Crystal record: Ti3Fe2Co (Cm)

Ti3Fe2Co was modelled from Mn3Fe2Co (Cm; itself made from Fe by substitution) by replacing Mn by Ti.

We optimised the atoms and lattice with plane-wave PBEsol in VASP, keeping the symmetry. For comparison we relaxed it with the machine-learned potential MACE-MPA-0.

Computing times, on virtual CPUs of a shared Intel Xeon server
Method | k-points | One run
PBEsol (VASP) | 13×13×7 | not given
MACE-MPA-0 | n/a | under 1 s on 1 CPU
PBEsol+DMFT (w2dynamics) | 12×12×6 | 16 min on 16 CPUs
One run is the wall time to compute the 6-atom cell from scratch, at fixed geometry with those k-points, plus any analysis of its bands, orbitals and charges, which differs between methods. DMFT's k-points and times are for primitive cells, which can have fewer atoms, and one run covers its bands and all the iterations of its loop.

The density of states is a broadened average over interpolated bands, and can be 20% or more from the value at the Fermi level itself. The spins were started parallel, and another order may lie lower.

data_Ti3Fe2Co
_symmetry_space_group_name_H-M 'Cm'
_symmetry_Int_Tables_number 8
_cell_length_a 9.456
_cell_length_b 2.989
_cell_length_c 5.753
_cell_angle_alpha 90
_cell_angle_beta 108.39
_cell_angle_gamma 90
loop_
_atom_site_label
_atom_site_fract_x
_atom_site_fract_y
_atom_site_fract_z
Ti1 0.9819 0 0.994
Ti2 0.6664 0 0.8262
Ti3 0.6824 0 0.3468
Fe1 0.3367 0 0.6653
Fe2 0.0001 0 0.4986
Co1 0.3325 0 0.169

Property | PBEsol | MACE-MPA-0
Formation energy (eV/atom) | −0.225 | −0.213
Spin moment per atom (μB) | 0.42 | n/a
Volume per atom (Å³) | 12.86 | 13.55
Bulk modulus (GPa) | n/a | 153
Density of states at E_F (states/eV per atom) | 0.92 | n/a

It has no band gap in PBEsol, and the states at the Fermi level are mainly Fe d and Ti d. Dynamical mean-field theory (PBEsol+DMFT in w2dynamics; U = 7.3 eV and J = 0.88 eV on Co d; U = 6.6 eV and J = 0.82 eV on Fe d; U = 3.7 eV and J = 0.57 eV on Ti d) describes the paramagnet at 600 K. Such results depend on U and J. The paramagnet is a Fermi liquid. It has a mass enhancement of 1.8 and unscreened d moments of up to 1.0 μB.

At 0 K, MACE-MPA-0 finds no imaginary vibration in a supercell of 48 atoms.